Relaxed structures: LaZn

In LaZn, one La atom in 16 was replaced by Sr, Zr or Gd. All runs used one cell of 32 atoms, in which the atoms and the lattice relaxed.

Sr substituting for La in LaZn (Pm-3m), 1 in 16, relaxed in PBE:
{"group": "Fm-3m", "cell": {"a": 15.083}, "sites": [["La", "4b", 0, 0, 0.5], ["La", "8c", 0.25, 0.25, 0.25], ["La", "24d", 0, 0.25, 0.25], ["La", "24e", 0, 0, 0.2494], ["Sr", "4a", 0, 0, 0], ["Zn", "32f", 0.1247, 0.1247, 0.3753], ["Zn", "32f", 0.1269, 0.1269, 0.1269]]}

Sr substituting for La in LaZn (Pm-3m), 1 in 16, relaxed in r2SCAN:
{"group": "Fm-3m", "cell": {"a": 15.038}, "sites": [["La", "4b", 0, 0, 0.5], ["La", "8c", 0.25, 0.25, 0.25], ["La", "24d", 0, 0.25, 0.25], ["La", "24e", 0, 0, 0.2491], ["Sr", "4a", 0, 0, 0], ["Zn", "32f", 0.1246, 0.1246, 0.3754], ["Zn", "32f", 0.1269, 0.1269, 0.1269]]}

Zr substituting for La in LaZn (Pm-3m), 1 in 16, relaxed in PBE:
{"group": "Fm-3m", "cell": {"a": 14.941}, "sites": [["La", "4b", 0, 0, 0.5], ["La", "8c", 0.25, 0.25, 0.25], ["La", "24d", 0, 0.25, 0.25], ["La", "24e", 0, 0, 0.2501], ["Zn", "32f", 0.1161, 0.1161, 0.1161], ["Zn", "32f", 0.1248, 0.1248, 0.3752], ["Zr", "4a", 0, 0, 0]]}

Zr substituting for La in LaZn (Pm-3m), 1 in 16, relaxed in r2SCAN:
{"group": "Fm-3m", "cell": {"a": 14.9}, "sites": [["La", "4b", 0, 0, 0.5], ["La", "8c", 0.25, 0.25, 0.25], ["La", "24d", 0, 0.25, 0.25], ["La", "24e", 0, 0, 0.2511], ["Zn", "32f", 0.1146, 0.1146, 0.1146], ["Zn", "32f", 0.1249, 0.1249, 0.3751], ["Zr", "4a", 0, 0, 0]]}

Gd substituting for La in LaZn (Pm-3m), 1 in 16, spin-polarized, relaxed in PBE:
{"group": "Fm-3m", "cell": {"a": 15.017}, "sites": [["Gd", "4a", 0, 0, 0], ["La", "4b", 0, 0, 0.5], ["La", "8c", 0.25, 0.25, 0.25], ["La", "24d", 0, 0.25, 0.25], ["La", "24e", 0, 0, 0.2487], ["Zn", "32f", 0.123, 0.123, 0.123], ["Zn", "32f", 0.1247, 0.1247, 0.3753]]}

Gd substituting for La in LaZn (Pm-3m), 1 in 16, spin-polarized, relaxed in r2SCAN:
{"group": "Fm-3m", "cell": {"a": 14.974}, "sites": [["Gd", "4a", 0, 0, 0], ["La", "4b", 0, 0, 0.5], ["La", "8c", 0.25, 0.25, 0.25], ["La", "24d", 0, 0.25, 0.25], ["La", "24e", 0, 0, 0.2488], ["Zn", "32f", 0.1224, 0.1224, 0.1224], ["Zn", "32f", 0.1247, 0.1247, 0.3753]]}
